Relaxed structures: Ti2TaNbN4

In Ti2TaNbN4, every Ti atom was replaced by V or Ru. Each began in the structure of Ti2TaNbN4, and the atoms and the lattice relaxed within its symmetry.

Ti2TaNbN4 (P3m1), relaxed in PBEsol:
{"group": "P3m1", "cell": {"a": 3.183, "c": 11.259}, "sites": [["N", "1a", 0, 0, 0.456], ["N", "1a", 0, 0, 0.918], ["N", "1c", "2/3", "1/3", 0.1791], ["N", "1c", "2/3", "1/3", 0.6842], ["Nb", "1a", 0, 0, 0.2735], ["Ta", "1c", "2/3", "1/3", 0.0071], ["Ti", "1a", 0, 0, 0.7475], ["Ti", "1c", "2/3", "1/3", 0.5045]]}

V2TaNbN4 (P3m1), relaxed in PBEsol:
{"group": "P3m1", "cell": {"a": 3.281, "c": 9.893}, "sites": [["N", "1a", 0, 0, 0.4934], ["N", "1a", 0, 0, 0.9119], ["N", "1c", "2/3", "1/3", 0.1725], ["N", "1c", "2/3", "1/3", 0.7126], ["Nb", "1a", 0, 0, 0.2872], ["Ta", "1c", "2/3", "1/3", 0.9791], ["V", "1a", 0, 0, 0.6993], ["V", "1c", "2/3", "1/3", 0.514]]}

Ru2TaNbN4 (P3m1), unstable to distortion according to a learned potential, relaxed in PBEsol:
{"group": "P3m1", "cell": {"a": 3.184, "c": 11.156}, "sites": [["N", "1a", 0, 0, 0.456], ["N", "1a", 0, 0, 0.9253], ["N", "1c", "2/3", "1/3", 0.1788], ["N", "1c", "2/3", "1/3", 0.6851], ["Nb", "1a", 0, 0, 0.2783], ["Ru", "1a", 0, 0, 0.7444], ["Ru", "1c", "2/3", "1/3", 0.4978], ["Ta", "1c", "2/3", "1/3", 0.0043]]}

Ru2TaNbN4 (P3m1), held on the lattice of Ti2TaNbN4, relaxed in r2SCAN:
{"group": "P3m1", "cell": {"a": 3.208, "c": 11.292}, "sites": [["N", "1a", 0, 0, 0.4548], ["N", "1a", 0, 0, 0.9285], ["N", "1c", "2/3", "1/3", 0.1756], ["N", "1c", "2/3", "1/3", 0.6879], ["Nb", "1a", 0, 0, 0.2785], ["Ru", "1a", 0, 0, 0.7437], ["Ru", "1c", "2/3", "1/3", 0.4973], ["Ta", "1c", "2/3", "1/3", 0.0038]]}

Ru2TaNbN4 (P3m1), held on the lattice of Ti2TaNbN4, relaxed in PBEsol:
{"group": "P3m1", "cell": {"a": 3.183, "c": 11.259}, "sites": [["N", "1a", 0, 0, 0.4553], ["N", "1a", 0, 0, 0.925], ["N", "1c", "2/3", "1/3", 0.1792], ["N", "1c", "2/3", "1/3", 0.6839], ["Nb", "1a", 0, 0, 0.2784], ["Ru", "1a", 0, 0, 0.7452], ["Ru", "1c", "2/3", "1/3", 0.4972], ["Ta", "1c", "2/3", "1/3", 0.0057]]}
